Zn6WO8 (Fm-3m)

This crystal was modelled from Ni6MnO8 (Fm-3m) by replacing Ni by Zn, then replacing Mn by W.

Method
Our DFT code relaxed the cell in LDA, with our DFT code's soft PAW datasets, plane waves to 420 eV, Gaussian smearing of 0.02 eV. A copy was also relaxed with PBE+U (VASP; U = 4.5 eV on Mn d, U = 5 eV on Zn d), the machine-learned potential SevenNet-l3i5 and r2SCAN (our DFT code).

Computing times, on virtual CPUs of a shared Intel Xeon (Granite Rapids) server
Method | k-points | One run
LDA (our DFT code) | 5×5×5 | 29 s on 1 CPU
PBE+U (VASP) | 5×5×5 | not given
r2SCAN (our DFT code) | 5×5×5 | 29 s on 1 CPU
PBE0 (VASP) | 3×3×3 | not given
SevenNet-l3i5 | n/a | 1.4 s on 1 CPU
One run is the wall time to compute the 15-atom cell from scratch, at fixed geometry with those k-points, plus any analysis of its bands, orbitals and charges, which differs between methods.

Properties
Property | LDA | PBE+U | SevenNet-l3i5 | r2SCAN
Formation energy (eV/atom) | −1.526 | n/a | n/a | −1.452
Volume per atom (Å³) | 10.43 | 10.83 | 11.09 | 10.84
Bulk modulus (GPa) | 136 | n/a | n/a | 129
Highest TO phonon at Γ (cm⁻¹) | 601 | 586 | 614 | 592

It has no band gap in LDA.

Stability
At 0 K, LDA finds no imaginary vibration at the zone centre, though SevenNet-l3i5 finds it unstable against strain.

Structure
Cubic, Fm-3m (No. 225), with a = 8.553 Å
O 24e (0, 0, 0.232), 8c (1/4, 1/4, 1/4)
W 4a (0, 0, 0)
Zn 24d (0, 1/4, 1/4)

Zn has 6 O at 2.14 Å; W has 6 O at 1.98 Å.